Relaxed structures: RuRhAl12

One point defect at a time was put into RuRhAl12: Al vacancy (next to 9 Al, 1 Rh and 1 Ru); Rh interstitial; N interstitial. The perfect cell has 28 atoms. Its lattice was held, and the atoms relaxed.

RuRhAl12 (Amm2), relaxed in PBEsol:
{"group": "Amm2", "cell": {"a": 8.95, "b": 7.426, "c": 6.55}, "sites": [["Al", "4c", 0.1527, 0, 0.8574], ["Al", "4c", 0.3478, 0, 0.1451], ["Al", "4d", 0, 0.1795, 0.1977], ["Al", "4e", 0.5, 0.1786, 0.8015], ["Al", "8f", 0.2504, 0.1822, 0.4995], ["Rh", "2a", 0, 0, 0.5332], ["Ru", "2b", 0.5, 0, 0.4653]]}

A neutral Al vacancy (next to 9 Al, 1 Rh and 1 Ru) in RuRhAl12 (Amm2), 28-atom cell, relaxed in PBEsol:
27
Lattice="0 0 6.5497 0 -7.4258 0 8.9505 0 0" pbc="T T T"
Al 6.707 -5.096 0.035
Ru 4.508 -3.716 0.243
Al 1.204 -0.033 0.804
Al 7.325 -0.094 1.15
Al 4.502 -6.075 1.354
Al 4.486 -1.327 1.381
Al 0.06 -5.034 1.961
Al 8.669 -2.329 2.042
Al 3.121 -3.723 2.328
Al 5.855 -3.595 2.356
Rh 0.076 -7.386 3.014
Al 2.247 -6.095 3.315
Al 6.71 -6.098 3.26
Al 2.246 -1.35 3.285
Ru 4.415 -7.378 3.529
Al 1.351 -3.719 4.203
Al 7.562 -3.66 4.187
Al 4.712 -2.327 4.529
Al 4.466 -5.025 4.595
Al 8.887 -6.087 5.203
Al 8.92 -1.347 5.157
Al 6.108 -0.095 5.376
Al 3.298 -0.03 5.725
Rh 8.918 -3.724 6.317
Al 2.244 -5.07 6.528
Al 2.243 -2.381 6.543
Al 6.709 -2.393 6.548

A neutral Rh interstitial in RuRhAl12 (Amm2), 28-atom cell, relaxed in PBEsol:
29
Lattice="0 0 6.5497 0 -7.4258 0 8.9505 0 0" pbc="T T T"
Al 2.351 -5.098 0.159
Ru 4.596 -3.72 0.223
Al 2.351 -2.342 0.159
Al 0.844 -0.007 0.818
Rh 3.187 -0.007 0.929
Al 7.229 -0.007 1.137
Al 4.899 -5.887 1.539
Al 4.899 -1.553 1.539
Al 8.785 -5.062 2.014
Al 8.785 -2.378 2.014
Al 6.162 -3.72 2.265
Al 3.337 -3.72 2.372
Al 2.239 -6.066 2.907
Al 2.239 -1.374 2.907
Rh 8.866 -0.007 3.12
Ru 4.493 -0.007 3.533
Al 6.71 -6.089 3.652
Al 6.71 -1.351 3.652
Al 7.779 -3.72 4.218
Al 1.55 -3.72 4.271
Al 4.288 -5.052 4.572
Al 4.288 -2.388 4.572
Al 0.106 -6.03 5.212
Al 0.106 -1.41 5.212
Al 2.587 -0.007 5.163
Al 5.289 -0.007 5.846
Al 6.74 -5.086 6.333
Al 6.74 -2.354 6.333
Rh 0.074 -3.72 6.386

A neutral N interstitial in RuRhAl12 (Amm2), 28-atom cell, relaxed in PBEsol:
29
Lattice="0 0 6.5497 0 -7.4258 0 8.9505 0 0" pbc="T T T"
Al 2.301 -5.047 0.116
Al 6.744 -2.379 0.116
Ru 4.522 -3.713 0.293
Al 7.578 -7.391 1.023
Al 1.466 -0.035 1.023
Al 4.57 -6.082 1.364
Al 4.475 -1.344 1.364
Al 8.925 -5.04 2.008
Al 0.12 -2.386 2.008
Al 3.171 -3.677 2.395
Al 5.874 -3.749 2.395
Rh 0.047 0 3.07
Al 2.285 -6.076 3.269
Al 6.759 -1.35 3.269
Al 6.762 -6.089 3.422
Al 2.283 -1.337 3.422
Ru 4.522 0 3.527
Al 1.419 -3.734 4.231
Al 7.625 -3.691 4.231
Al 4.473 -5.034 4.62
Al 4.572 -2.392 4.62
Al 0.098 -6.013 5.163
Al 8.947 -1.413 5.163
Al 3.203 -7.385 5.659
Al 5.842 -0.041 5.659
Rh 0.047 -3.713 6.349
N 0.047 0 6.352
Al 6.725 -5.05 6.522
Al 2.319 -2.376 6.522
